Relaxed structures: FeNiB2

Films of FeNiB2 with (010) faces were cut to different thicknesses. Each has the bulk's composition, and bare surfaces. Indices refer to the conventional cell of the ordered crystal (P21/m). The in-plane lattice was held at the bulk's, and all atoms relaxed.

The (010) surface of FeNiB2 (P21/m), 4.5 Å film, relaxed in PBEsol (GPAW) (doubtful):
12
Lattice="5.2305 0.007 0 -0.1048 3.927 0 0 0 16.0157" pbc="T T F"
Ni 3.509 0.423 6.556
Fe 0.896 1.53 6.602
B 2.758 2.381 6.559
B 0.102 3.491 6.552
B 4.981 0.555 8.008
B 2.382 1.435 8.008
Fe 4.234 2.474 8.008
Ni 1.581 3.436 8.008
Fe 0.896 1.53 9.414
Ni 3.509 0.423 9.459
B 2.758 2.381 9.456
B 0.102 3.491 9.464

The (010) surface of FeNiB2 (P21/m), 6.0 Å film, relaxed in PBEsol (GPAW) (doubtful):
16
Lattice="5.2305 0.007 0 -0.1048 3.927 0 0 0 17.5236" pbc="T T F"
B 0.126 3.48 6.544
Ni 3.506 0.431 6.569
Fe 0.902 1.542 6.602
B 2.753 2.399 6.558
B 5.037 0.521 7.987
B 2.38 1.479 8.005
Fe 4.238 2.467 7.968
Ni 1.586 3.45 8.038
Ni 3.54 0.484 9.486
B 2.745 2.455 9.518
B 0.089 3.413 9.536
Fe 0.887 1.467 9.555
Fe 4.223 2.392 10.922
B 4.999 0.454 10.98
B 2.372 1.535 10.965
Ni 1.619 3.503 10.955

The (010) surface of FeNiB2 (P21/m), 7.5 Å film, relaxed in PBEsol (GPAW) (doubtful):
20
Lattice="5.2305 0.007 0 -0.1048 3.927 0 0 0 19.0314" pbc="T T F"
B 0.137 3.483 6.548
Ni 3.499 0.427 6.559
Fe 0.9 1.542 6.631
B 2.744 2.393 6.557
Fe 4.225 2.467 7.95
B 5.019 0.515 7.988
B 2.389 1.473 8.015
Ni 1.595 3.448 8.054
Ni 3.544 0.477 9.516
Fe 0.864 1.471 9.516
B 2.754 2.41 9.516
B 0.037 3.433 9.516
B 5.019 0.515 11.043
B 2.389 1.473 11.017
Ni 1.595 3.448 10.977
Fe 4.225 2.467 11.081
Fe 0.9 1.542 12.4
Ni 3.499 0.427 12.472
B 2.744 2.393 12.475
B 0.137 3.483 12.483

The (010) surface of FeNiB2 (P21/m), 9.0 Å film, relaxed in PBEsol (GPAW) (doubtful):
24
Lattice="5.2305 0.007 0 -0.1048 3.927 0 0 0 20.5393" pbc="T T F"
B 0.133 3.486 6.544
Ni 3.505 0.431 6.558
Fe 0.902 1.547 6.613
B 2.75 2.396 6.555
B 5.025 0.522 7.985
B 2.39 1.478 8.011
Fe 4.231 2.471 7.958
Ni 1.597 3.452 8.042
Ni 3.532 0.481 9.523
Fe 0.873 1.474 9.505
B 2.745 2.418 9.519
B 0.045 3.441 9.511
B 5.081 0.493 11.029
B 2.381 1.516 11.02
Fe 4.253 2.46 11.035
Ni 1.593 3.453 11.017
Ni 3.529 0.482 12.497
B 2.736 2.456 12.529
Fe 0.895 1.463 12.581
B 0.1 3.412 12.555
Fe 4.223 2.387 13.927
B 4.993 0.448 13.995
B 2.376 1.538 13.985
Ni 1.621 3.503 13.981
